Relaxed structures: Pb3SSe2

Biaxial strain was applied to Pb3SSe2 in the (001) plane. Positive strain is tensile. Indices refer to the conventional cell of the ordered crystal (C2/m). On the cubic axes of the simpler crystal in which S and Se aren't told apart, (001) is of the type {111}. The atoms and the rest of the lattice relaxed, so that the only stress is the imposed one.

Pb3SSe2 (C2/m), relaxed in LDA (CP2K):
{"group": "C2/m", "cell": {"a": 7.274, "b": 12.592, "c": 4.199, "beta": 125.2}, "sites": [["Pb", "2b", 0, 0.5, 0], ["Pb", "4g", 0, 0.1605, 0], ["S", "2c", 0, 0, 0.5], ["Se", "4h", 0, 0.3313, 0.5]]}

Pb3SSe2 (C2/m), +1.2% biaxial strain in the (001) plane, relaxed in r2SCAN (our DFT code) (doubtful):
{"group": "C2/m", "cell": {"a": 7.417, "b": 13.116, "c": 4.299, "beta": 124.16}, "sites": [["Pb", "2b", 0, 0.5, 0], ["Pb", "4g", 0, 0.1605, 0], ["S", "2c", 0, 0, 0.5], ["Se", "4h", 0, 0.3317, 0.5]]}

Pb3SSe2 (C2/m), +1.2% biaxial strain in the (001) plane, relaxed in PBEsol (our DFT code) (doubtful: it relaxed to a cell whose proportions differ from the given one's by over 8%):
{"group": "C2/m", "cell": {"a": 7.321, "b": 12.969, "c": 4.243, "beta": 124.11}, "sites": [["Pb", "2b", 0, 0.5, 0], ["Pb", "4g", 0, 0.1603, 0], ["S", "2c", 0, 0, 0.5], ["Se", "4h", 0, 0.3314, 0.5]]}

Pb3SSe2 (C2/m), +1.2% biaxial strain in the (001) plane, relaxed in r2SCAN+rVV10 (our DFT code):
{"group": "C2/m", "cell": {"a": 7.369, "b": 13.039, "c": 4.274, "beta": 124.1}, "sites": [["Pb", "2b", 0, 0.5, 0], ["Pb", "4g", 0, 0.1605, 0], ["S", "2c", 0, 0, 0.5], ["Se", "4h", 0, 0.3316, 0.5]]}

Pb3SSe2 (C2/m), +1.2% biaxial strain in the (001) plane, relaxed in LDA (CP2K):
{"group": "C2/m", "cell": {"a": 7.211, "b": 12.742, "c": 4.181, "beta": 124.18}, "sites": [["Pb", "2b", 0, 0.5, 0], ["Pb", "4g", 0, 0.1605, 0], ["S", "2c", 0, 0, 0.5], ["Se", "4h", 0, 0.3314, 0.5]]}

Pb3SSe2 (C2/m), +2.4% biaxial strain in the (001) plane, relaxed in r2SCAN (our DFT code) (doubtful):
{"group": "C2/m", "cell": {"a": 7.345, "b": 13.271, "c": 4.281, "beta": 123.04}, "sites": [["Pb", "2b", 0, 0.5, 0], ["Pb", "4g", 0, 0.1605, 0], ["S", "2c", 0, 0, 0.5], ["Se", "4h", 0, 0.3319, 0.5]]}

Pb3SSe2 (C2/m), +2.4% biaxial strain in the (001) plane, relaxed in PBEsol (our DFT code) (doubtful: it relaxed to a cell whose proportions differ from the given one's by over 8%):
{"group": "C2/m", "cell": {"a": 7.245, "b": 13.122, "c": 4.223, "beta": 122.95}, "sites": [["Pb", "2b", 0, 0.5, 0], ["Pb", "4g", 0, 0.1603, 0], ["S", "2c", 0, 0, 0.5], ["Se", "4h", 0, 0.3315, 0.5]]}

Pb3SSe2 (C2/m), +2.4% biaxial strain in the (001) plane, relaxed in r2SCAN+rVV10 (our DFT code):
{"group": "C2/m", "cell": {"a": 7.292, "b": 13.193, "c": 4.254, "beta": 122.94}, "sites": [["Pb", "2b", 0, 0.5, 0], ["Pb", "4g", 0, 0.1605, 0], ["S", "2c", 0, 0, 0.5], ["Se", "4h", 0, 0.3317, 0.5]]}

Pb3SSe2 (C2/m), +2.4% biaxial strain in the (001) plane, relaxed in LDA (CP2K):
{"group": "C2/m", "cell": {"a": 7.14, "b": 12.893, "c": 4.163, "beta": 123.05}, "sites": [["Pb", "2b", 0, 0.5, 0], ["Pb", "4g", 0, 0.1605, 0], ["S", "2c", 0, 0, 0.5], ["Se", "4h", 0, 0.3316, 0.5]]}

Pb3SSe2 (C2/m), +3.6% biaxial strain in the (001) plane, relaxed in r2SCAN (our DFT code):
{"group": "C2/m", "cell": {"a": 7.271, "b": 13.427, "c": 4.263, "beta": 121.89}, "sites": [["Pb", "2b", 0, 0.5, 0], ["Pb", "4g", 0, 0.1605, 0], ["S", "2c", 0, 0, 0.5], ["Se", "4h", 0, 0.332, 0.5]]}

Pb3SSe2 (C2/m), +3.6% biaxial strain in the (001) plane, relaxed in PBEsol (our DFT code) (doubtful: it relaxed to a cell whose proportions differ from the given one's by over 8%):
{"group": "C2/m", "cell": {"a": 7.168, "b": 13.276, "c": 4.204, "beta": 121.77}, "sites": [["Pb", "2b", 0, 0.5, 0], ["Pb", "4g", 0, 0.1603, 0], ["S", "2c", 0, 0, 0.5], ["Se", "4h", 0, 0.3317, 0.5]]}

Pb3SSe2 (C2/m), +3.6% biaxial strain in the (001) plane, relaxed in r2SCAN+rVV10 (our DFT code):
{"group": "C2/m", "cell": {"a": 7.215, "b": 13.348, "c": 4.234, "beta": 121.75}, "sites": [["Pb", "2b", 0, 0.5, 0], ["Pb", "4g", 0, 0.1605, 0], ["S", "2c", 0, 0, 0.5], ["Se", "4h", 0, 0.3319, 0.5]]}

Pb3SSe2 (C2/m), +3.6% biaxial strain in the (001) plane, relaxed in LDA (CP2K):
{"group": "C2/m", "cell": {"a": 7.068, "b": 13.045, "c": 4.145, "beta": 121.89}, "sites": [["Pb", "2b", 0, 0.5, 0], ["Pb", "4g", 0, 0.1605, 0], ["S", "2c", 0, 0, 0.5], ["Se", "4h", 0, 0.3317, 0.5]]}

Pb3SSe2 (C2/m), +3.6% biaxial strain in the (001) plane, other dimensions held, relaxed in r2SCAN (our DFT code) (doubtful):
{"group": "C2/m", "cell": {"a": 7.522, "b": 13.427, "c": 4.37, "beta": 123.67}, "sites": [["Pb", "2b", 0, 0.5, 0], ["Pb", "4g", 0, 0.1604, 0], ["S", "2c", 0, 0, 0.5], ["Se", "4h", 0, 0.3323, 0.5]]}

Pb3SSe2 (C2/m), +3.6% biaxial strain in the (001) plane, other dimensions held, relaxed in PBEsol (our DFT code) (doubtful: it relaxed to a cell whose proportions differ from the given one's by over 8%):
{"group": "C2/m", "cell": {"a": 7.425, "b": 13.276, "c": 4.314, "beta": 123.63}, "sites": [["Pb", "2b", 0, 0.5, 0], ["Pb", "4g", 0, 0.1603, 0], ["S", "2c", 0, 0, 0.5], ["Se", "4h", 0, 0.3319, 0.5]]}

Pb3SSe2 (C2/m), +3.6% biaxial strain in the (001) plane, other dimensions held, relaxed in r2SCAN+rVV10 (our DFT code):
{"group": "C2/m", "cell": {"a": 7.475, "b": 13.348, "c": 4.345, "beta": 123.61}, "sites": [["Pb", "2b", 0, 0.5, 0], ["Pb", "4g", 0, 0.1605, 0], ["S", "2c", 0, 0, 0.5], ["Se", "4h", 0, 0.3321, 0.5]]}

Pb3SSe2 (C2/m), +3.6% biaxial strain in the (001) plane, other dimensions held, relaxed in LDA (CP2K):
{"group": "C2/m", "cell": {"a": 7.311, "b": 13.045, "c": 4.25, "beta": 123.68}, "sites": [["Pb", "2b", 0, 0.5, 0], ["Pb", "4g", 0, 0.1605, 0], ["S", "2c", 0, 0, 0.5], ["Se", "4h", 0, 0.3319, 0.5]]}
